Relaxed structures: TiPt

In TiPt, every Pt atom was replaced by Cu, Pd or Ir. Each began in the structure of TiPt, and the atoms and the lattice relaxed within its symmetry.

TiPt (P21/m), relaxed in PBEsol (our DFT code):
{"group": "P2_1/m", "cell": {"a": 2.75, "b": 4.555, "c": 4.842, "beta": 93.28}, "sites": [["Pt", "2e", 0.4856, 0.25, 0.8158], ["Ti", "2e", 0.0502, 0.25, 0.3069]]}

TiPt (P21/m), relaxed in r2SCAN (VASP):
{"group": "P2_1/m", "cell": {"a": 2.777, "b": 4.584, "c": 4.882, "beta": 94.13}, "sites": [["Pt", "2e", 0.4797, 0.25, 0.8147], ["Ti", "2e", 0.0574, 0.25, 0.3037]]}

TiPt (P21/m), relaxed in HSE06 (our DFT code):
{"group": "P2_1/m", "cell": {"a": 2.766, "b": 4.564, "c": 4.868, "beta": 94.0}, "sites": [["Pt", "2e", 0.4799, 0.25, 0.8153], ["Ti", "2e", 0.0515, 0.25, 0.3013]]}

TiCu (Pmma), spin-polarized, relaxed in PBEsol (our DFT code):
{"group": "Pmma", "cell": {"a": 4.388, "b": 2.641, "c": 4.717}, "sites": [["Cu", "2f", 0.25, 0.5, 0.1709], ["Ti", "2e", 0.25, 0, 0.6939]]}

TiCu (started in Pmma), spin-polarized, relaxed in HSE06 (our DFT code) (doubtful):
{"group": "P2_1/m", "cell": {"a": 2.865, "b": 4.398, "c": 4.618, "beta": 90.09}, "sites": [["Cu", "2e", 0.4999, 0.75, 0.8188], ["Ti", "2e", 0.0017, 0.75, 0.2991]]}

TiPd (P21/m), relaxed in HSE06 (our DFT code):
{"group": "P2_1/m", "cell": {"a": 2.762, "b": 4.559, "c": 4.885, "beta": 92.69}, "sites": [["Pd", "2e", 0.4854, 0.25, 0.8141], ["Ti", "2e", 0.0388, 0.25, 0.2962]]}

TiCu (P21/m), held on the lattice of TiPt, spin-polarized, relaxed in PBEsol (our DFT code):
{"group": "P2_1/m", "cell": {"a": 2.75, "b": 4.555, "c": 4.842, "beta": 93.28}, "sites": [["Cu", "2e", 0.4951, 0.25, 0.8251], ["Ti", "2e", 0.0346, 0.25, 0.2993]]}

TiCu (P21/m), held on the lattice of TiPt, spin-polarized, relaxed in r2SCAN (VASP) (doubtful):
{"group": "P2_1/m", "cell": {"a": 2.777, "b": 4.584, "c": 4.882, "beta": 94.14}, "sites": [["Cu", "2e", 0.4978, 0.25, 0.8319], ["Ti", "2e", 0.0459, 0.25, 0.3071]]}

TiCu (P21/m), held on the lattice of TiPt, spin-polarized, relaxed in HSE06 (our DFT code) (doubtful):
{"group": "P2_1/m", "cell": {"a": 2.767, "b": 4.563, "c": 4.869, "beta": 94.01}, "sites": [["Cu", "2e", 0.4947, 0.75, 0.1642], ["Ti", "2e", 0.0417, 0.25, 0.3179]]}
